Relaxed structures: CaCuP

Films of CaCuP with (11-20) faces were cut to different thicknesses. Each has the bulk's composition, and bare surfaces. Indices refer to the conventional cell of the ordered crystal (P63/mmc). The in-plane lattice was held at the bulk's, and all atoms relaxed.

The (11-20) surface of CaCuP (P63/mmc), 4.0 Å film, relaxed in PBEsol (Quantum ESPRESSO):
12
Lattice="7.7914 0 0 0 6.8913 0 0 0 14.993" pbc="T T F"
Cu 1.948 0.898 6.613
P 5.844 1.299 6.561
Ca 0 3.446 6.601
Ca 3.896 3.446 6.601
P 1.948 5.593 6.561
Cu 5.844 5.993 6.613
Ca 0 0 8.392
Ca 3.896 0 8.392
P 1.948 2.147 8.432
Cu 5.844 2.548 8.38
Cu 1.948 4.344 8.38
P 5.844 4.744 8.432

The (11-20) surface of CaCuP (P63/mmc), 6.0 Å film, relaxed in PBEsol (Quantum ESPRESSO):
18
Lattice="7.7914 0 0 0 6.8913 0 0 0 16.986" pbc="T T F"
P 5.844 1.341 6.406
P 1.948 5.55 6.406
Ca 0 3.446 6.547
Ca 3.896 3.446 6.547
Cu 1.948 0.847 6.761
Cu 5.844 6.044 6.761
Ca 0 0 8.493
Ca 3.896 0 8.493
Cu 5.844 2.242 8.493
P 1.948 2.354 8.493
P 5.844 4.538 8.493
Cu 1.948 4.65 8.493
Cu 1.948 0.847 10.225
Cu 5.844 6.044 10.225
Ca 0 3.446 10.439
Ca 3.896 3.446 10.439
P 5.844 1.341 10.581
P 1.948 5.55 10.581

The (11-20) surface of CaCuP (P63/mmc), 8.0 Å film, relaxed in PBEsol (Quantum ESPRESSO):
24
Lattice="7.7914 0 0 0 6.8913 0 0 0 18.9791" pbc="T T F"
P 5.844 1.324 6.508
P 1.948 5.567 6.508
Ca 0 3.446 6.561
Ca 3.896 3.446 6.561
Cu 1.948 0.869 6.714
Cu 5.844 6.022 6.714
P 1.948 2.316 8.434
P 5.844 4.575 8.434
Ca 0 0 8.505
Ca 3.896 0 8.505
Cu 5.844 2.289 8.561
Cu 1.948 4.602 8.561
Cu 1.948 1.157 10.418
Cu 5.844 5.735 10.418
P 5.844 1.13 10.545
Ca 0 3.446 10.474
Ca 3.896 3.446 10.474
P 1.948 5.762 10.545
Cu 5.844 2.577 12.265
Cu 1.948 4.315 12.265
Ca 0 0 12.418
Ca 3.896 0 12.418
P 1.948 2.122 12.471
P 5.844 4.77 12.471
